Relaxed structures: Cd2Zn3S5

In Cd2Zn3S5, one Zn atom in 9 (site 2 of 3) was replaced by B, Mg or Cu. All runs used one cell of 30 atoms, in which the atoms and the lattice relaxed.

Cd2Zn3S5 (Cm), relaxed in r2SCAN+rVV10 (VASP):
{"group": "Cm", "cell": {"a": 6.78, "b": 3.914, "c": 16.419, "beta": 97.92}, "sites": [["Cd", "2a", 0.1332, 0, 0.3998], ["Cd", "2a", 0.4981, 0.5, 0.9933], ["S", "2a", 0.0821, 0, 0.2446], ["S", "2a", 0.1862, 0.5, 0.0576], ["S", "2a", 0.2167, 0, 0.6512], ["S", "2a", 0.4457, 0.5, 0.8384], ["S", "2a", 0.488, 0, 0.4643], ["Zn", "2a", 0.0352, 0.5, 0.6069], ["Zn", "2a", 0.2338, 0.5, 0.1998], ["Zn", "2a", 0.2643, 0, 0.794]]}

B substituting for Zn (site 2 of 3) in Cd2Zn3S5 (Cm), 1 in 9, relaxed in PBEsol (GPAW):
30
Lattice="5.8068 -3.3526 0.0004 5.8051 3.3496 0.0002 -1.9348 1.1171 16.1021" pbc="T T T"
Cd 0.01 0.001 0.127
Cd 3.874 -0.01 0.127
Cd 7.727 0.006 0.129
S 3.874 -0.053 2.65
S 0.047 0.023 2.649
S 7.701 0.022 2.65
Zn 9.68 1.046 3.363
Zn 1.996 1.148 3.363
Zn 5.75 1.147 3.366
S 9.677 0.794 5.719
S 2.213 1.276 5.719
S 5.528 1.276 5.721
Zn 5.809 -1.119 6.347
B 3.87 2.233 6.336
Zn 7.742 2.23 6.347
S 3.872 2.232 8.283
S 1.937 -1.116 8.636
S 5.805 -1.121 8.636
Cd 9.675 1.046 9.618
Cd 5.751 1.147 9.616
Cd 1.994 1.152 9.617
S 1.948 1.131 12.111
S 5.791 1.124 12.11
S 9.671 1.096 12.111
Zn 0.005 0.006 12.855
Zn 3.868 -0.009 12.856
Zn 7.731 0.004 12.878
S 0.004 0.002 15.166
S 3.871 -0.006 15.166
S 7.736 0.001 15.195

Mg substituting for Zn (site 2 of 3) in Cd2Zn3S5 (Cm), 1 in 9, relaxed in PBEsol (GPAW):
30
Lattice="5.8756 -3.3923 0 5.8759 3.3927 0 -1.9585 1.1308 16.1858" pbc="T T T"
Cd 3.915 0.004 0.084
Cd 7.838 -0.002 0.084
Cd 5.872 3.392 0.084
S 3.919 0.012 2.589
S 7.848 -0.008 2.589
S 5.867 3.385 2.589
Zn 3.919 -2.244 3.304
Zn 1.944 1.12 3.304
Zn 5.894 1.12 3.303
S 3.917 -2.179 5.622
S 1.887 1.09 5.622
S 5.946 1.09 5.622
Zn 1.958 -1.131 6.368
Zn 5.875 -1.13 6.368
Mg 3.917 2.262 6.381
S 1.959 -1.132 8.691
S 5.877 -1.13 8.691
S 3.917 2.262 8.795
Cd 3.918 -2.237 9.734
Cd 1.938 1.118 9.734
Cd 5.896 1.119 9.734
S 3.917 -2.255 12.239
S 1.953 1.128 12.239
S 5.878 1.13 12.239
Zn 7.835 0 12.945
Zn 3.916 0.003 12.951
Zn 5.873 3.392 12.951
S 3.917 0.002 15.267
S 7.835 0 15.258
S 5.874 3.392 15.267

Cu substituting for Zn (site 2 of 3) in Cd2Zn3S5 (Cm), 1 in 9, relaxed in PBEsol (GPAW):
30
Lattice="5.8216 -3.3611 0.0011 5.8219 3.3616 0.0005 -1.9384 1.1191 16.1637" pbc="T T T"
Cd 0 0 0.117
Cd 3.881 0 0.118
Cd 7.762 0 0.117
S 0.002 -0.002 2.61
S 3.884 -0.001 2.61
S 7.765 -0.001 2.61
Zn 1.943 1.12 3.355
Zn 5.823 1.12 3.356
Zn 9.705 1.119 3.356
S 1.971 1.137 5.661
S 5.794 1.137 5.662
S 9.704 1.087 5.662
Zn 1.942 -1.121 6.345
Zn 5.823 -1.121 6.345
Cu 3.882 2.24 6.322
S 3.882 2.241 8.599
S 1.941 -1.121 8.671
S 5.822 -1.12 8.671
Cd 1.969 1.136 9.693
Cd 5.794 1.137 9.694
Cd 9.704 1.088 9.695
S 3.881 -2.241 12.196
S 1.941 1.121 12.195
S 5.822 1.121 12.196
Zn 3.881 0.001 12.929
Zn 7.763 0 12.93
Zn 5.821 3.361 12.929
S 0.003 -0.001 15.237
S 3.884 -0.002 15.237
S 7.765 -0.001 15.238

Cu substituting for Zn (site 2 of 3) in Cd2Zn3S5 (Cm), 1 in 9, relaxed in r2SCAN+rVV10 (VASP):
30
Lattice="5.839 -3.3712 -0.0001 5.8393 3.3716 0 -1.9465 1.1238 16.296" pbc="T T T"
Cd 0 0 0.126
Cd 3.893 0 0.126
Cd 7.785 0 0.124
S 3.893 0.001 2.64
S 7.787 0 2.638
S 5.839 3.371 2.64
Zn 3.892 -2.247 3.391
Zn 1.945 1.124 3.391
Zn 5.84 1.123 3.391
S 1.974 1.138 5.701
S 5.814 1.139 5.701
S 9.734 1.093 5.701
Zn 5.842 -1.124 6.397
Cu 3.895 2.247 6.366
Zn 7.787 2.246 6.397
S 5.839 -1.123 8.723
S 3.893 2.247 8.65
S 7.785 2.248 8.723
Cd 1.976 1.141 9.776
Cd 5.809 1.141 9.779
Cd 9.732 1.089 9.776
S 3.89 -2.245 12.296
S 1.944 1.125 12.296
S 5.838 1.125 12.299
Zn 3.889 0.003 13.04
Zn 7.787 0 13.041
Zn 5.835 3.373 13.04
S 0 0.001 15.35
S 3.892 0 15.35
S 7.786 0 15.351
